Relaxed structures: ScInGaN3

In ScInGaN3, one Sc atom in 6 (site 2 of 2) was replaced by Y, Zr or Cd. All runs used one cell of 36 atoms, in which the atoms and the lattice relaxed.

ScInGaN3 (P3m1), relaxed in r2SCAN:
{"group": "P3m1", "cell": {"a": 3.413, "c": 16.384}, "sites": [["Ga", "1a", 0, 0, 0.5093], ["Ga", "1b", "1/3", "2/3", 0.6616], ["In", "1a", 0, 0, 0.1652], ["In", "1b", "1/3", "2/3", 0.3448], ["N", "1a", 0, 0, 0.0323], ["N", "1a", 0, 0, 0.391], ["N", "1a", 0, 0, 0.6959], ["N", "1b", "1/3", "2/3", 0.2125], ["N", "1b", "1/3", "2/3", 0.5425], ["N", "1b", "1/3", "2/3", 0.8659], ["Sc", "1a", 0, 0, 0.8251], ["Sc", "1b", "1/3", "2/3", 0.9938]]}

ScInGaN3 (P3m1), relaxed in PBEsol:
{"group": "P3m1", "cell": {"a": 3.405, "c": 16.317}, "sites": [["Ga", "1a", 0, 0, 0.4902], ["Ga", "1c", "2/3", "1/3", 0.3372], ["In", "1a", 0, 0, 0.8358], ["In", "1c", "2/3", "1/3", 0.6557], ["N", "1a", 0, 0, 0.3031], ["N", "1a", 0, 0, 0.6092], ["N", "1a", 0, 0, 0.9688], ["N", "1c", "2/3", "1/3", 0.134], ["N", "1c", "2/3", "1/3", 0.4571], ["N", "1c", "2/3", "1/3", 0.7882], ["Sc", "1a", 0, 0, 0.1741], ["Sc", "1c", "2/3", "1/3", 0.0065]]}

ScInGaN3 (P3m1), relaxed in HISS:
{"group": "P3m1", "cell": {"a": 3.39, "c": 16.268}, "sites": [["Ga", "1a", 0, 0, 0.5085], ["Ga", "1c", "2/3", "1/3", 0.6607], ["In", "1a", 0, 0, 0.1664], ["In", "1c", "2/3", "1/3", 0.3449], ["N", "1a", 0, 0, 0.034], ["N", "1a", 0, 0, 0.39], ["N", "1a", 0, 0, 0.6951], ["N", "1c", "2/3", "1/3", 0.2128], ["N", "1c", "2/3", "1/3", 0.5417], ["N", "1c", "2/3", "1/3", 0.8662], ["Sc", "1a", 0, 0, 0.8249], ["Sc", "1c", "2/3", "1/3", 0.9947]]}

Y substituting for Sc (site 2 of 2) in ScInGaN3 (P3m1), 1 in 6, relaxed in r2SCAN:
{"group": "P31m", "cell": {"a": 5.937, "c": 16.484}, "sites": [["Ga", "1a", 0, 0, 0.3392], ["Ga", "2b", "1/3", "2/3", 0.3404], ["Ga", "3c", 0, 0.3318, 0.491], ["In", "1a", 0, 0, 0.6564], ["In", "2b", "1/3", "2/3", 0.6528], ["In", "3c", 0, 0.3387, 0.8319], ["N", "1a", 0, 0, 0.1404], ["N", "1a", 0, 0, 0.4577], ["N", "1a", 0, 0, 0.7892], ["N", "2b", "1/3", "2/3", 0.1354], ["N", "2b", "1/3", "2/3", 0.4588], ["N", "2b", "1/3", "2/3", 0.7837], ["N", "3c", 0, 0.3311, 0.6087], ["N", "3c", 0, 0.3346, 0.3063], ["N", "3c", 0, 0.3542, 0.9634], ["Sc", "2b", "1/3", "2/3", 0.0065], ["Sc", "3c", 0, 0.3354, 0.178], ["Y", "1a", 0, 0, 0.0037]]}

Y substituting for Sc (site 2 of 2) in ScInGaN3 (P3m1), 1 in 6, relaxed in PBEsol:
{"group": "P31m", "cell": {"a": 5.92, "c": 16.422}, "sites": [["Ga", "1a", 0, 0, 0.3382], ["Ga", "2b", "1/3", "2/3", 0.3393], ["Ga", "3c", 0, 0.3319, 0.4906], ["In", "1a", 0, 0, 0.6568], ["In", "2b", "1/3", "2/3", 0.6533], ["In", "3c", 0, 0.3386, 0.8328], ["N", "1a", 0, 0, 0.1401], ["N", "1a", 0, 0, 0.4572], ["N", "1a", 0, 0, 0.7898], ["N", "2b", "1/3", "2/3", 0.1355], ["N", "2b", "1/3", "2/3", 0.4583], ["N", "2b", "1/3", "2/3", 0.7844], ["N", "3c", 0, 0.3311, 0.6089], ["N", "3c", 0, 0.3345, 0.3054], ["N", "3c", 0, 0.3542, 0.9645], ["Sc", "2b", "1/3", "2/3", 0.007], ["Sc", "3c", 0, 0.3353, 0.1773], ["Y", "1a", 0, 0, 0.0038]]}

Y substituting for Sc (site 2 of 2) in ScInGaN3 (P3m1), 1 in 6, relaxed in HISS:
{"group": "P31m", "cell": {"a": 5.896, "c": 16.359}, "sites": [["Ga", "1a", 0, 0, 0.3401], ["Ga", "2b", "1/3", "2/3", 0.3412], ["Ga", "3c", 0, 0.3319, 0.4919], ["In", "1a", 0, 0, 0.6562], ["In", "2b", "1/3", "2/3", 0.6528], ["In", "3c", 0, 0.3385, 0.8308], ["N", "1a", 0, 0, 0.1402], ["N", "1a", 0, 0, 0.4585], ["N", "1a", 0, 0, 0.7888], ["N", "2b", "1/3", "2/3", 0.135], ["N", "2b", "1/3", "2/3", 0.4595], ["N", "2b", "1/3", "2/3", 0.7837], ["N", "3c", 0, 0.3313, 0.6097], ["N", "3c", 0, 0.3345, 0.307], ["N", "3c", 0, 0.3537, 0.962], ["Sc", "2b", "1/3", "2/3", 0.0053], ["Sc", "3c", 0, 0.3353, 0.178], ["Y", "1a", 0, 0, 0.0029]]}

Zr substituting for Sc (site 2 of 2) in ScInGaN3 (P3m1), 1 in 6, spin-polarized, relaxed in r2SCAN:
{"group": "P31m", "cell": {"a": 5.937, "c": 16.438}, "sites": [["Ga", "1a", 0, 0, 0.3388], ["Ga", "2b", "1/3", "2/3", 0.3389], ["Ga", "3c", 0, 0.3331, 0.4906], ["In", "1a", 0, 0, 0.6548], ["In", "2b", "1/3", "2/3", 0.6542], ["In", "3c", 0, 0.3344, 0.8322], ["N", "1a", 0, 0, 0.1332], ["N", "1a", 0, 0, 0.4571], ["N", "1a", 0, 0, 0.7884], ["N", "2b", "1/3", "2/3", 0.1344], ["N", "2b", "1/3", "2/3", 0.4572], ["N", "2b", "1/3", "2/3", 0.7875], ["N", "3c", 0, 0.3314, 0.9692], ["N", "3c", 0, 0.3329, 0.6085], ["N", "3c", 0, 0.3332, 0.3037], ["Sc", "2b", "1/3", "2/3", 0.0074], ["Sc", "3c", 0, 0.3359, 0.1762], ["Zr", "1a", 0, 0, 0.0072]]}

Zr substituting for Sc (site 2 of 2) in ScInGaN3 (P3m1), 1 in 6, spin-polarized, relaxed in PBEsol:
{"group": "P31m", "cell": {"a": 5.921, "c": 16.369}, "sites": [["Ga", "1a", 0, 0, 0.3377], ["Ga", "2b", "1/3", "2/3", 0.3377], ["Ga", "3c", 0, 0.3332, 0.4902], ["In", "1a", 0, 0, 0.6553], ["In", "2b", "1/3", "2/3", 0.6547], ["In", "3c", 0, 0.3344, 0.8331], ["N", "1a", 0, 0, 0.1333], ["N", "1a", 0, 0, 0.4567], ["N", "1a", 0, 0, 0.7891], ["N", "2b", "1/3", "2/3", 0.1342], ["N", "2b", "1/3", "2/3", 0.4568], ["N", "2b", "1/3", "2/3", 0.7881], ["N", "3c", 0, 0.3317, 0.9703], ["N", "3c", 0, 0.3329, 0.6088], ["N", "3c", 0, 0.3332, 0.3028], ["Sc", "2b", "1/3", "2/3", 0.0077], ["Sc", "3c", 0, 0.336, 0.1754], ["Zr", "1a", 0, 0, 0.0075]]}

Zr substituting for Sc (site 2 of 2) in ScInGaN3 (P3m1), 1 in 6, spin-polarized, relaxed in HISS:
{"group": "P31m", "cell": {"a": 5.896, "c": 16.33}, "sites": [["Ga", "1a", 0, 0, 0.3397], ["Ga", "2b", "1/3", "2/3", 0.3396], ["Ga", "3c", 0, 0.3332, 0.4915], ["In", "1a", 0, 0, 0.6548], ["In", "2b", "1/3", "2/3", 0.6544], ["In", "3c", 0, 0.3342, 0.8311], ["N", "1a", 0, 0, 0.1329], ["N", "1a", 0, 0, 0.4575], ["N", "1a", 0, 0, 0.7881], ["N", "2b", "1/3", "2/3", 0.1346], ["N", "2b", "1/3", "2/3", 0.4575], ["N", "2b", "1/3", "2/3", 0.7875], ["N", "3c", 0, 0.3307, 0.9683], ["N", "3c", 0, 0.3331, 0.3041], ["N", "3c", 0, 0.3331, 0.6092], ["Sc", "2b", "1/3", "2/3", 0.0061], ["Sc", "3c", 0, 0.3361, 0.1762], ["Zr", "1a", 0, 0, 0.0063]]}

Cd substituting for Sc (site 2 of 2) in ScInGaN3 (P3m1), 1 in 6, spin-polarized, relaxed in r2SCAN:
{"group": "P31m", "cell": {"a": 5.886, "c": 16.604}, "sites": [["Cd", "1a", 0, 0, 0.0129], ["Ga", "1a", 0, 0, 0.3378], ["Ga", "2b", "1/3", "2/3", 0.3396], ["Ga", "3c", 0, 0.3325, 0.4894], ["In", "1a", 0, 0, 0.6552], ["In", "2b", "1/3", "2/3", 0.654], ["In", "3c", 0, 0.3341, 0.8346], ["N", "1a", 0, 0, 0.1478], ["N", "1a", 0, 0, 0.457], ["N", "1a", 0, 0, 0.7846], ["N", "2b", "1/3", "2/3", 0.1349], ["N", "2b", "1/3", "2/3", 0.4581], ["N", "2b", "1/3", "2/3", 0.7828], ["N", "3c", 0, 0.3323, 0.6068], ["N", "3c", 0, 0.3354, 0.3069], ["N", "3c", 0, 0.3505, 0.9618], ["Sc", "2b", "1/3", "2/3", 0.0072], ["Sc", "3c", 0, 0.3361, 0.1776]]}

Cd substituting for Sc (site 2 of 2) in ScInGaN3 (P3m1), 1 in 6, spin-polarized, relaxed in PBEsol:
{"group": "P31m", "cell": {"a": 5.867, "c": 16.546}, "sites": [["Cd", "1a", 0, 0, 0.0135], ["Ga", "1a", 0, 0, 0.3366], ["Ga", "2b", "1/3", "2/3", 0.3384], ["Ga", "3c", 0, 0.3325, 0.4889], ["In", "1a", 0, 0, 0.6557], ["In", "2b", "1/3", "2/3", 0.6546], ["In", "3c", 0, 0.3338, 0.8357], ["N", "1a", 0, 0, 0.1482], ["N", "1a", 0, 0, 0.4564], ["N", "1a", 0, 0, 0.785], ["N", "2b", "1/3", "2/3", 0.135], ["N", "2b", "1/3", "2/3", 0.4576], ["N", "2b", "1/3", "2/3", 0.7834], ["N", "3c", 0, 0.3324, 0.6069], ["N", "3c", 0, 0.3354, 0.306], ["N", "3c", 0, 0.3494, 0.9628], ["Sc", "2b", "1/3", "2/3", 0.0076], ["Sc", "3c", 0, 0.3363, 0.1769]]}
